Relaxed structures: Hf2ZrTiN4

Biaxial strain was applied to Hf2ZrTiN4 in the (001) plane. Positive strain is tensile. Indices refer to the conventional cell of the ordered crystal (P2/m). On the hexagonal axes of the simpler crystal in which Ti and Zr aren't told apart, (001) is of the type {0001}. The atoms and the rest of the lattice relaxed, so that the only stress is the imposed one.

Hf2ZrTiN4 (P2/m), relaxed in LAK (VASP):
{"group": "P2/m", "cell": {"a": 5.525, "b": 3.197, "c": 5.532, "beta": 109.51}, "sites": [["Hf", "1f", 0, 0.5, 0.5], ["Hf", "1g", 0.5, 0, 0.5], ["N", "2m", 0.2541, 0, 0.7464], ["N", "2n", 0.2582, 0.5, 0.2585], ["Ti", "1e", 0.5, 0.5, 0], ["Zr", "1a", 0, 0, 0]]}

Hf2ZrTiN4 (P2/m), -1% biaxial strain in the (001) plane, relaxed in PBE (VASP):
{"group": "P2/m", "cell": {"a": 5.448, "b": 3.153, "c": 5.534, "beta": 109.23}, "sites": [["Hf", "1f", 0, 0.5, 0.5], ["Hf", "1g", 0.5, 0, 0.5], ["N", "2m", 0.2555, 0, 0.7501], ["N", "2n", 0.257, 0.5, 0.2548], ["Ti", "1e", 0.5, 0.5, 0], ["Zr", "1a", 0, 0, 0]]}

Hf2ZrTiN4 (P2/m), +1% biaxial strain in the (001) plane, relaxed in PBE (VASP):
{"group": "P2/m", "cell": {"a": 5.469, "b": 3.217, "c": 5.558, "beta": 109.91}, "sites": [["Hf", "1e", 0.5, 0.5, 0], ["Hf", "1g", 0.5, 0, 0.5], ["N", "2m", 0.2508, 0, 0.7451], ["N", "2n", 0.2551, 0.5, 0.257], ["Ti", "1f", 0, 0.5, 0.5], ["Zr", "1a", 0, 0, 0]]}

Hf2ZrTiN4 (P2/m), +2% biaxial strain in the (001) plane, relaxed in PBE (VASP):
{"group": "P2/m", "cell": {"a": 5.439, "b": 3.249, "c": 5.613, "beta": 110.22}, "sites": [["Hf", "1e", 0.5, 0.5, 0], ["Hf", "1g", 0.5, 0, 0.5], ["N", "2m", 0.2513, 0, 0.7453], ["N", "2n", 0.2551, 0.5, 0.2569], ["Ti", "1f", 0, 0.5, 0.5], ["Zr", "1a", 0, 0, 0]]}

Hf2ZrTiN4 (P2/m), +2% biaxial strain in the (001) plane, relaxed in LAK (VASP):
{"group": "P2/m", "cell": {"a": 5.471, "b": 3.261, "c": 5.635, "beta": 110.15}, "sites": [["Hf", "1e", 0.5, 0.5, 0], ["Hf", "1g", 0.5, 0, 0.5], ["N", "2m", 0.2541, 0, 0.7462], ["N", "2n", 0.2582, 0.5, 0.2579], ["Ti", "1f", 0, 0.5, 0.5], ["Zr", "1a", 0, 0, 0]]}

Hf2ZrTiN4 (P2/m), +2% biaxial strain in the (001) plane, other dimensions held, relaxed in PBE (VASP):
{"group": "P2/m", "cell": {"a": 5.513, "b": 3.249, "c": 5.613, "beta": 109.93}, "sites": [["Hf", "1e", 0.5, 0.5, 0], ["Hf", "1g", 0.5, 0, 0.5], ["N", "2m", 0.2523, 0, 0.7462], ["N", "2n", 0.256, 0.5, 0.2566], ["Ti", "1f", 0, 0.5, 0.5], ["Zr", "1a", 0, 0, 0]]}
